Relaxed structures: PdCu3

In PdCu3, one Pd atom in 8 was replaced by Mo or Sn. All runs used one cell of 32 atoms, in which the atoms and the lattice relaxed.

Mo substituting for Pd in PdCu3 (Pm-3m), 1 in 8, relaxed in r2SCAN:
{"group": "Pm-3m", "cell": {"a": 7.353}, "sites": [["Cu", "12i", 0, 0.2495, 0.2495], ["Cu", "12j", 0.2509, 0.2509, 0.5], ["Mo", "1a", 0, 0, 0], ["Pd", "1b", 0.5, 0.5, 0.5], ["Pd", "3c", 0, 0.5, 0.5], ["Pd", "3d", 0, 0, 0.5]]}

Mo substituting for Pd in PdCu3 (Pm-3m), 1 in 8, relaxed in PBEsol:
{"group": "Pm-3m", "cell": {"a": 7.317}, "sites": [["Cu", "12i", 0, 0.2496, 0.2496], ["Cu", "12j", 0.2508, 0.2508, 0.5], ["Mo", "1a", 0, 0, 0], ["Pd", "1b", 0.5, 0.5, 0.5], ["Pd", "3c", 0, 0.5, 0.5], ["Pd", "3d", 0, 0, 0.5]]}

Mo substituting for Pd in PdCu3 (Pm-3m), 1 in 8, relaxed in HSE06:
{"group": "Pm-3m", "cell": {"a": 7.431}, "sites": [["Cu", "12i", 0, 0.2489, 0.2489], ["Cu", "12j", 0.251, 0.251, 0.5], ["Mo", "1a", 0, 0, 0], ["Pd", "1b", 0.5, 0.5, 0.5], ["Pd", "3c", 0, 0.5, 0.5], ["Pd", "3d", 0, 0, 0.5]]}

Mo substituting for Pd in PdCu3 (Pm-3m), 1 in 8, relaxed in HSEsol:
{"group": "Pm-3m", "cell": {"a": 7.335}, "sites": [["Cu", "12i", 0, 0.2494, 0.2494], ["Cu", "12j", 0.251, 0.251, 0.5], ["Mo", "1a", 0, 0, 0], ["Pd", "1b", 0.5, 0.5, 0.5], ["Pd", "3c", 0, 0.5, 0.5], ["Pd", "3d", 0, 0, 0.5]]}

Sn substituting for Pd in PdCu3 (Pm-3m), 1 in 8, relaxed in r2SCAN:
{"group": "Pm-3m", "cell": {"a": 7.378}, "sites": [["Cu", "12i", 0, 0.2544, 0.2544], ["Cu", "12j", 0.2513, 0.2513, 0.5], ["Pd", "1b", 0.5, 0.5, 0.5], ["Pd", "3c", 0, 0.5, 0.5], ["Pd", "3d", 0, 0, 0.5], ["Sn", "1a", 0, 0, 0]]}

Sn substituting for Pd in PdCu3 (Pm-3m), 1 in 8, relaxed in PBEsol:
{"group": "Pm-3m", "cell": {"a": 7.342}, "sites": [["Cu", "12i", 0, 0.2543, 0.2543], ["Cu", "12j", 0.2512, 0.2512, 0.5], ["Pd", "1b", 0.5, 0.5, 0.5], ["Pd", "3c", 0, 0.5, 0.5], ["Pd", "3d", 0, 0, 0.5], ["Sn", "1a", 0, 0, 0]]}

Sn substituting for Pd in PdCu3 (Pm-3m), 1 in 8, relaxed in HSE06:
{"group": "Pm-3m", "cell": {"a": 7.452}, "sites": [["Cu", "12i", 0, 0.2545, 0.2545], ["Cu", "12j", 0.2514, 0.2514, 0.5], ["Pd", "1b", 0.5, 0.5, 0.5], ["Pd", "3c", 0, 0.5, 0.5], ["Pd", "3d", 0, 0, 0.5], ["Sn", "1a", 0, 0, 0]]}

Sn substituting for Pd in PdCu3 (Pm-3m), 1 in 8, relaxed in HSEsol:
{"group": "Pm-3m", "cell": {"a": 7.355}, "sites": [["Cu", "12i", 0, 0.2544, 0.2544], ["Cu", "12j", 0.2514, 0.2514, 0.5], ["Pd", "1b", 0.5, 0.5, 0.5], ["Pd", "3c", 0, 0.5, 0.5], ["Pd", "3d", 0, 0, 0.5], ["Sn", "1a", 0, 0, 0]]}
